Orthorhombic Mo2SiGe from first principles

This crystal was modelled from Ti2SiGe (Pmm2; itself made from TiSi by substitution) by replacing Ti by Mo.

How was it computed?
PBE: plane-wave DFT (VASP), gave the structure
PET-OMAD-S: machine-learned potential, relaxed for itself
r2SCAN: meta-GGA DFT (VASP), at the PBE geometry

Computing times, on virtual CPUs of a shared server
Method | k-points | One run
PBE (VASP) | 9×9×8 | 1.8 min on 1 CPU
r2SCAN (VASP) | 9×9×8 | 4.4 min on 1 CPU
PET-OMAD-S | n/a | under 1 s on 1 CPU
One run is the wall time to compute the 4-atom cell from scratch, at fixed geometry with those k-points, plus any analysis of its bands, orbitals and charges, which differs between methods.

A machine-learned potential finds that this structure, once disturbed, distorts and gains at least 269 meV per atom. The density of states is a broadened average over interpolated bands, and can be 20% or more from the value at the Fermi level itself. The Fermi velocity is from interpolated bands, which at times puts it 10 to 20% too low.

Where are the atoms?
The crystal is orthorhombic (Pmmm). Its primitive cell in extended XYZ format, in Å:
4
Lattice="3.2641 0 0 0 3.9724 0 0 0 4.6815" pbc="T T T"
Si 1.632 1.986 0.238
Mo 0 0 0.238
Mo 1.632 0 2.578
Ge 0 1.986 2.578

What does the calculation predict?
Property | PBE | PET-OMAD-S | r2SCAN
Formation energy (eV/atom) | 0.098 | 0.016 | n/a
Volume per atom (Å³) | 15.18 | 14.62 | n/a
Bulk modulus (GPa) | n/a | 198 | n/a
Density of states at E_F (states/eV per atom) | 0.87 | n/a | 0.80
Highest phonon at Γ (cm⁻¹) | 336 | 355 | n/a
Mean Fermi velocity (10⁵ m/s) | 4.9 | n/a | 5.3

It has no band gap in PBE, and the states at the Fermi level are mainly Mo d.

What is known of its stability?
At 0 K, PBE finds it unstable, with imaginary vibration at the zone centre (down to 132i cm⁻¹). In PBE it is unstable against its elements.